Relaxed structures: CoNiCu

In CoNiCu, every Cu atom was replaced by Fe, Pd or Ag. Each began in the structure of CoNiCu, and the atoms and the lattice relaxed within its symmetry.

CoNiCu (Imm2), spin-polarized, relaxed in r2SCAN:
{"group": "Imm2", "cell": {"a": 2.468, "b": 3.592, "c": 7.392}, "sites": [["Co", "2a", 0, 0, 0.3351], ["Cu", "2a", 0, 0, 0.6666], ["Ni", "2a", 0, 0, 0.9983]]}

CoNiCu (Imm2), spin-polarized, relaxed in HSE06 (doubtful: it relaxed to a cell whose proportions differ from the given one's by over 8%):
{"group": "Imm2", "cell": {"a": 2.591, "b": 3.454, "c": 7.969}, "sites": [["Co", "2a", 0, 0, 0.3367], ["Cu", "2a", 0, 0, 0.6661], ["Ni", "2a", 0, 0, 0.9972]]}

CoNiFe (Imm2), spin-polarized, relaxed in r2SCAN:
{"group": "Imm2", "cell": {"a": 2.459, "b": 3.571, "c": 7.55}, "sites": [["Co", "2a", 0, 0, 0.3356], ["Fe", "2a", 0, 0, 0.6661], ["Ni", "2a", 0, 0, 0.9983]]}

CoNiFe (Imm2), spin-polarized, relaxed in HSE06:
{"group": "Imm2", "cell": {"a": 2.602, "b": 3.556, "c": 7.726}, "sites": [["Co", "2a", 0, 0, 0.3379], ["Fe", "2a", 0, 0, 0.6639], ["Ni", "2a", 0, 0, 0.9982]]}

CoNiPd (Imm2), spin-polarized, relaxed in r2SCAN:
{"group": "Imm2", "cell": {"a": 2.601, "b": 3.589, "c": 7.862}, "sites": [["Co", "2a", 0, 0, 0.3416], ["Ni", "2a", 0, 0, 0.9914], ["Pd", "2a", 0, 0, 0.667]]}

CoNiPd (Imm2), spin-polarized, relaxed in HSE06:
{"group": "Imm2", "cell": {"a": 2.734, "b": 3.542, "c": 8.187}, "sites": [["Co", "2a", 0, 0, 0.3389], ["Ni", "2a", 0, 0, 0.9951], ["Pd", "2a", 0, 0, 0.666]]}

CoNiAg (I4mm), spin-polarized, relaxed in PBEsol:
{"group": "I4mm", "cell": {"a": 2.633, "c": 10.875}, "sites": [["Ag", "2a", 0, 0, 0.666], ["Co", "2a", 0, 0, 0.3491], ["Ni", "2a", 0, 0, 0.9849]]}

CoNiAg (Imm2), held on the lattice of CoNiCu, spin-polarized, relaxed in r2SCAN:
{"group": "Imm2", "cell": {"a": 2.468, "b": 3.592, "c": 7.392}, "sites": [["Ag", "2a", 0, 0, 0.6666], ["Co", "2a", 0, 0, 0.3388], ["Ni", "2a", 0, 0, 0.9945]]}

CoNiAg (Imm2), held on the lattice of CoNiCu, spin-polarized, relaxed in PBEsol:
{"group": "Imm2", "cell": {"a": 2.463, "b": 3.519, "c": 7.409}, "sites": [["Ag", "2a", 0, 0, 0.6667], ["Co", "2a", 0, 0, 0.3403], ["Ni", "2a", 0, 0, 0.993]]}

CoNiAg (Imm2), held on the lattice of CoNiCu, spin-polarized, relaxed in HSE06:
{"group": "Imm2", "cell": {"a": 2.563, "b": 3.59, "c": 7.737}, "sites": [["Ag", "2a", 0, 0, 0.6659], ["Co", "2a", 0, 0, 0.3406], ["Ni", "2a", 0, 0, 0.9935]]}
